Relaxed structures: V2O5

Biaxial strain was applied to V2O5 in the (001) plane. Positive strain is tensile. The atoms and the rest of the lattice relaxed, so that the only stress is the imposed one.

V2O5 (P21/m), relaxed in optB88-vdW (VASP):
{"group": "P2_1/m", "cell": {"a": 6.32, "b": 3.572, "c": 7.157, "beta": 90.11}, "sites": [["O", "2e", 0.0378, 0.75, 0.1997], ["O", "2e", 0.1451, 0.25, 0.4678], ["O", "2e", 0.2596, 0.75, 0.6946], ["O", "2e", 0.3215, 0.25, 0.9963], ["O", "2e", 0.4419, 0.75, 0.3241], ["V", "2e", 0.1952, 0.75, 0.401], ["V", "2e", 0.2576, 0.25, 0.7804]]}

V2O5 (P21/m), relaxed in SCAN+rVV10 (VASP):
{"group": "P2_1/m", "cell": {"a": 6.261, "b": 3.542, "c": 6.962, "beta": 90.41}, "sites": [["O", "2e", 0.0366, 0.75, 0.1958], ["O", "2e", 0.1458, 0.25, 0.4679], ["O", "2e", 0.2599, 0.75, 0.6971], ["O", "2e", 0.3242, 0.25, 0.0035], ["O", "2e", 0.4425, 0.75, 0.323], ["V", "2e", 0.196, 0.75, 0.3996], ["V", "2e", 0.2592, 0.25, 0.7842]]}

V2O5 (P21/m), relaxed in LDA (CP2K):
{"group": "P2_1/m", "cell": {"a": 6.171, "b": 3.527, "c": 6.947, "beta": 90.04}, "sites": [["O", "2e", 0.039, 0.75, 0.1966], ["O", "2e", 0.1421, 0.25, 0.4689], ["O", "2e", 0.2584, 0.75, 0.6964], ["O", "2e", 0.3248, 0.25, 0.9995], ["O", "2e", 0.4435, 0.75, 0.3267], ["V", "2e", 0.1933, 0.75, 0.4024], ["V", "2e", 0.2587, 0.25, 0.7819]]}

V2O5 (P21/m), -2.4% biaxial strain in the (001) plane, relaxed in r2SCAN+D3(BJ) (our DFT code):
{"group": "P2_1/m", "cell": {"a": 6.116, "b": 3.45, "c": 7.33, "beta": 90.01}, "sites": [["O", "2e", 0.0446, 0.25, 0.7977], ["O", "2e", 0.1435, 0.75, 0.528], ["O", "2e", 0.26, 0.25, 0.303], ["O", "2e", 0.3215, 0.75, 0.0093], ["O", "2e", 0.4437, 0.25, 0.6729], ["V", "2e", 0.1929, 0.25, 0.6006], ["V", "2e", 0.2598, 0.75, 0.2158]]}

V2O5 (P21/m), -2.4% biaxial strain in the (001) plane, relaxed in rVV10 (our DFT code):
{"group": "P2_1/m", "cell": {"a": 6.21, "b": 3.481, "c": 7.45, "beta": 90.38}, "sites": [["O", "2e", 0.0443, 0.25, 0.7999], ["O", "2e", 0.1439, 0.75, 0.5295], ["O", "2e", 0.2612, 0.25, 0.3003], ["O", "2e", 0.3204, 0.75, 0.0064], ["O", "2e", 0.4427, 0.25, 0.6771], ["V", "2e", 0.192, 0.25, 0.6046], ["V", "2e", 0.2607, 0.75, 0.2126]]}

V2O5 (P21/m), -2.4% biaxial strain in the (001) plane, relaxed in HSE06+D3(BJ) (our DFT code):
{"group": "P2_1/m", "cell": {"a": 6.094, "b": 3.426, "c": 7.368, "beta": 90.42}, "sites": [["O", "2e", 0.0464, 0.25, 0.7944], ["O", "2e", 0.1443, 0.75, 0.5279], ["O", "2e", 0.2602, 0.25, 0.3048], ["O", "2e", 0.318, 0.75, 0.0167], ["O", "2e", 0.4416, 0.25, 0.6728], ["V", "2e", 0.1923, 0.25, 0.6012], ["V", "2e", 0.259, 0.75, 0.2194]]}

V2O5 (P21/m), -2.4% biaxial strain in the (001) plane, relaxed in LDA (CP2K):
{"group": "P2_1/m", "cell": {"a": 6.023, "b": 3.442, "c": 7.181, "beta": 90.06}, "sites": [["O", "2e", 0.0483, 0.25, 0.8005], ["O", "2e", 0.1411, 0.75, 0.5265], ["O", "2e", 0.2568, 0.25, 0.3031], ["O", "2e", 0.3236, 0.75, 0.004], ["O", "2e", 0.4499, 0.25, 0.6694], ["V", "2e", 0.1942, 0.25, 0.5966], ["V", "2e", 0.2566, 0.75, 0.2146]]}

V2O5 (P21/m), -1.2% biaxial strain in the (001) plane, relaxed in r2SCAN+D3(BJ) (our DFT code):
{"group": "P2_1/m", "cell": {"a": 6.192, "b": 3.492, "c": 7.199, "beta": 90.19}, "sites": [["O", "2e", 0.0403, 0.75, 0.2012], ["O", "2e", 0.1444, 0.25, 0.4698], ["O", "2e", 0.2609, 0.75, 0.6955], ["O", "2e", 0.3222, 0.25, 0.992], ["O", "2e", 0.4412, 0.75, 0.3255], ["V", "2e", 0.1938, 0.75, 0.3999], ["V", "2e", 0.2593, 0.25, 0.7821]]}

V2O5 (P21/m), -1.2% biaxial strain in the (001) plane, relaxed in rVV10 (our DFT code):
{"group": "P2_1/m", "cell": {"a": 6.286, "b": 3.524, "c": 7.304, "beta": 90.08}, "sites": [["O", "2e", 0.0403, 0.25, 0.8009], ["O", "2e", 0.1449, 0.75, 0.5316], ["O", "2e", 0.2618, 0.25, 0.3028], ["O", "2e", 0.3211, 0.75, 0.0052], ["O", "2e", 0.4407, 0.25, 0.6783], ["V", "2e", 0.1938, 0.25, 0.6034], ["V", "2e", 0.2596, 0.75, 0.2152]]}

V2O5 (P21/m), -1.2% biaxial strain in the (001) plane, relaxed in SCAN+rVV10 (VASP):
{"group": "P2_1/m", "cell": {"a": 6.174, "b": 3.502, "c": 7.101, "beta": 90.48}, "sites": [["O", "2e", 0.0396, 0.75, 0.1984], ["O", "2e", 0.1435, 0.25, 0.4708], ["O", "2e", 0.2604, 0.75, 0.6975], ["O", "2e", 0.3252, 0.25, 0.001], ["O", "2e", 0.4436, 0.75, 0.3259], ["V", "2e", 0.1943, 0.75, 0.4016], ["V", "2e", 0.2604, 0.25, 0.7856]]}

V2O5 (P21/m), -1.2% biaxial strain in the (001) plane, relaxed in HSE06+D3(BJ) (our DFT code):
{"group": "P2_1/m", "cell": {"a": 6.169, "b": 3.468, "c": 7.226, "beta": 90.07}, "sites": [["O", "2e", 0.0421, 0.25, 0.7957], ["O", "2e", 0.1457, 0.75, 0.53], ["O", "2e", 0.2612, 0.25, 0.3066], ["O", "2e", 0.3189, 0.75, 0.0151], ["O", "2e", 0.4392, 0.25, 0.6746], ["V", "2e", 0.1939, 0.25, 0.6004], ["V", "2e", 0.2579, 0.75, 0.2215]]}

V2O5 (P21/m), -1.2% biaxial strain in the (001) plane, relaxed in LDA (CP2K):
{"group": "P2_1/m", "cell": {"a": 6.097, "b": 3.484, "c": 7.044, "beta": 90.03}, "sites": [["O", "2e", 0.043, 0.75, 0.1972], ["O", "2e", 0.1413, 0.25, 0.471], ["O", "2e", 0.258, 0.75, 0.6967], ["O", "2e", 0.3248, 0.25, 0.9988], ["O", "2e", 0.4463, 0.75, 0.3281], ["V", "2e", 0.1935, 0.75, 0.4026], ["V", "2e", 0.2582, 0.25, 0.7841]]}

V2O5 (P21/m), +1.2% biaxial strain in the (001) plane, relaxed in r2SCAN+D3(BJ) (our DFT code):
{"group": "P2_1/m", "cell": {"a": 6.342, "b": 3.577, "c": 6.994, "beta": 90.64}, "sites": [["O", "2e", 0.0341, 0.75, 0.2001], ["O", "2e", 0.1496, 0.25, 0.4649], ["O", "2e", 0.2607, 0.75, 0.6935], ["O", "2e", 0.3218, 0.25, 0.9937], ["O", "2e", 0.4379, 0.75, 0.3227], ["V", "2e", 0.1983, 0.75, 0.401], ["V", "2e", 0.2547, 0.25, 0.7784]]}

V2O5 (P21/m), +1.2% biaxial strain in the (001) plane, relaxed in rVV10 (our DFT code):
{"group": "P2_1/m", "cell": {"a": 6.439, "b": 3.61, "c": 7.081, "beta": 90.53}, "sites": [["O", "2e", 0.0344, 0.75, 0.1982], ["O", "2e", 0.1507, 0.25, 0.4637], ["O", "2e", 0.2613, 0.75, 0.6944], ["O", "2e", 0.3206, 0.25, 0.9967], ["O", "2e", 0.4382, 0.75, 0.3191], ["V", "2e", 0.1993, 0.75, 0.3983], ["V", "2e", 0.2542, 0.25, 0.7809]]}

V2O5 (P21/m), +1.2% biaxial strain in the (001) plane, relaxed in SCAN+rVV10 (VASP):
{"group": "P2_1/m", "cell": {"a": 6.324, "b": 3.587, "c": 6.89, "beta": 90.27}, "sites": [["O", "2e", 0.0344, 0.75, 0.1953], ["O", "2e", 0.147, 0.25, 0.4658], ["O", "2e", 0.2592, 0.75, 0.696], ["O", "2e", 0.3235, 0.25, 0.0024], ["O", "2e", 0.4403, 0.75, 0.3225], ["V", "2e", 0.1958, 0.75, 0.3998], ["V", "2e", 0.2576, 0.25, 0.7812]]}

V2O5 (P21/m), +1.2% biaxial strain in the (001) plane, relaxed in HSE06+D3(BJ) (our DFT code):
{"group": "P2_1/m", "cell": {"a": 6.319, "b": 3.552, "c": 7.009, "beta": 90.67}, "sites": [["O", "2e", 0.0359, 0.75, 0.2028], ["O", "2e", 0.1523, 0.25, 0.4653], ["O", "2e", 0.2608, 0.75, 0.6913], ["O", "2e", 0.3188, 0.25, 0.9872], ["O", "2e", 0.4361, 0.75, 0.3226], ["V", "2e", 0.2001, 0.75, 0.4016], ["V", "2e", 0.2509, 0.25, 0.7755]]}

V2O5 (P21/m), +1.2% biaxial strain in the (001) plane, relaxed in LDA (CP2K):
{"group": "P2_1/m", "cell": {"a": 6.245, "b": 3.569, "c": 6.855, "beta": 90.08}, "sites": [["O", "2e", 0.0353, 0.75, 0.196], ["O", "2e", 0.1436, 0.25, 0.4663], ["O", "2e", 0.2584, 0.75, 0.696], ["O", "2e", 0.3247, 0.25, 0.0002], ["O", "2e", 0.4412, 0.75, 0.325], ["V", "2e", 0.1938, 0.75, 0.402], ["V", "2e", 0.2584, 0.25, 0.7798]]}

V2O5 (P21/m), +2.4% biaxial strain in the (001) plane, relaxed in r2SCAN+D3(BJ) (our DFT code) (doubtful):
{"group": "P2_1/m", "cell": {"a": 6.418, "b": 3.62, "c": 6.908, "beta": 90.99}, "sites": [["O", "2e", 0.0323, 0.75, 0.1999], ["O", "2e", 0.1545, 0.25, 0.4622], ["O", "2e", 0.2594, 0.75, 0.693], ["O", "2e", 0.3209, 0.25, 0.9944], ["O", "2e", 0.4375, 0.75, 0.3216], ["V", "2e", 0.2024, 0.75, 0.4019], ["V", "2e", 0.2499, 0.25, 0.7771]]}

V2O5 (P21/m), +2.4% biaxial strain in the (001) plane, relaxed in rVV10 (our DFT code):
{"group": "P2_1/m", "cell": {"a": 6.516, "b": 3.652, "c": 6.988, "beta": 90.95}, "sites": [["O", "2e", 0.0328, 0.75, 0.1982], ["O", "2e", 0.1563, 0.25, 0.4609], ["O", "2e", 0.2598, 0.75, 0.6937], ["O", "2e", 0.3196, 0.25, 0.9976], ["O", "2e", 0.4383, 0.75, 0.3179], ["V", "2e", 0.2041, 0.75, 0.3993], ["V", "2e", 0.2493, 0.25, 0.7795]]}

V2O5 (P21/m), +2.4% biaxial strain in the (001) plane, relaxed in optB88-vdW (VASP):
{"group": "P2_1/m", "cell": {"a": 6.47, "b": 3.658, "c": 6.96, "beta": 90.59}, "sites": [["O", "2e", 0.0328, 0.75, 0.1985], ["O", "2e", 0.1521, 0.25, 0.4626], ["O", "2e", 0.2582, 0.75, 0.6939], ["O", "2e", 0.3206, 0.25, 0.9987], ["O", "2e", 0.4398, 0.75, 0.3218], ["V", "2e", 0.2007, 0.75, 0.4019], ["V", "2e", 0.2516, 0.25, 0.7777]]}

V2O5 (P21/m), +2.4% biaxial strain in the (001) plane, relaxed in r2SCAN+rVV10 (our DFT code):
{"group": "P2_1/m", "cell": {"a": 6.412, "b": 3.622, "c": 6.861, "beta": 90.98}, "sites": [["O", "2e", 0.0323, 0.75, 0.1975], ["O", "2e", 0.1534, 0.25, 0.4623], ["O", "2e", 0.2593, 0.75, 0.6945], ["O", "2e", 0.3221, 0.25, 0.9977], ["O", "2e", 0.4377, 0.75, 0.3218], ["V", "2e", 0.2017, 0.75, 0.4016], ["V", "2e", 0.2505, 0.25, 0.7789]]}

V2O5 (P21/m), +2.4% biaxial strain in the (001) plane, relaxed in SCAN+rVV10 (VASP):
{"group": "P2_1/m", "cell": {"a": 6.399, "b": 3.629, "c": 6.856, "beta": 90.47}, "sites": [["O", "2e", 0.0318, 0.75, 0.1976], ["O", "2e", 0.1512, 0.25, 0.4631], ["O", "2e", 0.2585, 0.75, 0.6934], ["O", "2e", 0.3219, 0.25, 0.9988], ["O", "2e", 0.4397, 0.75, 0.3211], ["V", "2e", 0.1987, 0.75, 0.3996], ["V", "2e", 0.2561, 0.25, 0.7764]]}

V2O5 (P21/m), +2.4% biaxial strain in the (001) plane, relaxed in HSE06+D3(BJ) (our DFT code):
{"group": "P2_1/m", "cell": {"a": 6.394, "b": 3.595, "c": 6.92, "beta": 91.15}, "sites": [["O", "2e", 0.0344, 0.75, 0.2024], ["O", "2e", 0.1581, 0.25, 0.4626], ["O", "2e", 0.2593, 0.75, 0.691], ["O", "2e", 0.3182, 0.25, 0.9882], ["O", "2e", 0.4358, 0.75, 0.3217], ["V", "2e", 0.205, 0.75, 0.4029], ["V", "2e", 0.245, 0.25, 0.7746]]}

V2O5 (P21/m), +2.4% biaxial strain in the (001) plane, relaxed in LDA (CP2K):
{"group": "P2_1/m", "cell": {"a": 6.319, "b": 3.611, "c": 6.768, "beta": 90.21}, "sites": [["O", "2e", 0.0323, 0.75, 0.1956], ["O", "2e", 0.1466, 0.25, 0.4637], ["O", "2e", 0.258, 0.75, 0.6958], ["O", "2e", 0.3241, 0.25, 0.0011], ["O", "2e", 0.4395, 0.75, 0.3232], ["V", "2e", 0.1956, 0.75, 0.4018], ["V", "2e", 0.2567, 0.25, 0.7782]]}

V2O5 (P21/m), +2.4% biaxial strain in the (001) plane, other dimensions held, relaxed in r2SCAN+D3(BJ) (our DFT code):
{"group": "P2_1/m", "cell": {"a": 6.417, "b": 3.62, "c": 7.09, "beta": 90.38}, "sites": [["O", "2e", 0.0345, 0.75, 0.2072], ["O", "2e", 0.1544, 0.25, 0.4632], ["O", "2e", 0.2584, 0.75, 0.6885], ["O", "2e", 0.316, 0.25, 0.9831], ["O", "2e", 0.4378, 0.75, 0.3239], ["V", "2e", 0.2021, 0.75, 0.4036], ["V", "2e", 0.2489, 0.25, 0.7711]]}

V2O5 (P21/m), +2.4% biaxial strain in the (001) plane, other dimensions held, relaxed in rVV10 (our DFT code):
{"group": "P2_1/m", "cell": {"a": 6.516, "b": 3.652, "c": 7.185, "beta": 90.2}, "sites": [["O", "2e", 0.0354, 0.75, 0.2061], ["O", "2e", 0.1562, 0.25, 0.4619], ["O", "2e", 0.2586, 0.75, 0.689], ["O", "2e", 0.3137, 0.25, 0.9857], ["O", "2e", 0.4387, 0.75, 0.3202], ["V", "2e", 0.2037, 0.75, 0.401], ["V", "2e", 0.248, 0.25, 0.7732]]}

V2O5 (P21/m), +2.4% biaxial strain in the (001) plane, other dimensions held, relaxed in HSE06+D3(BJ) (our DFT code):
{"group": "P2_1/m", "cell": {"a": 6.393, "b": 3.595, "c": 7.11, "beta": 90.26}, "sites": [["O", "2e", 0.0378, 0.75, 0.21], ["O", "2e", 0.158, 0.25, 0.4636], ["O", "2e", 0.2575, 0.75, 0.6861], ["O", "2e", 0.3115, 0.25, 0.9763], ["O", "2e", 0.4369, 0.75, 0.3241], ["V", "2e", 0.2049, 0.75, 0.4046], ["V", "2e", 0.243, 0.25, 0.7682]]}

V2O5 (P21/m), +2.4% biaxial strain in the (001) plane, other dimensions held, relaxed in LDA (CP2K):
{"group": "P2_1/m", "cell": {"a": 6.319, "b": 3.611, "c": 6.948, "beta": 90.05}, "sites": [["O", "2e", 0.0333, 0.75, 0.2033], ["O", "2e", 0.1469, 0.25, 0.4647], ["O", "2e", 0.2578, 0.75, 0.6914], ["O", "2e", 0.3212, 0.25, 0.99], ["O", "2e", 0.4395, 0.75, 0.326], ["V", "2e", 0.1956, 0.75, 0.404], ["V", "2e", 0.2563, 0.25, 0.7724]]}
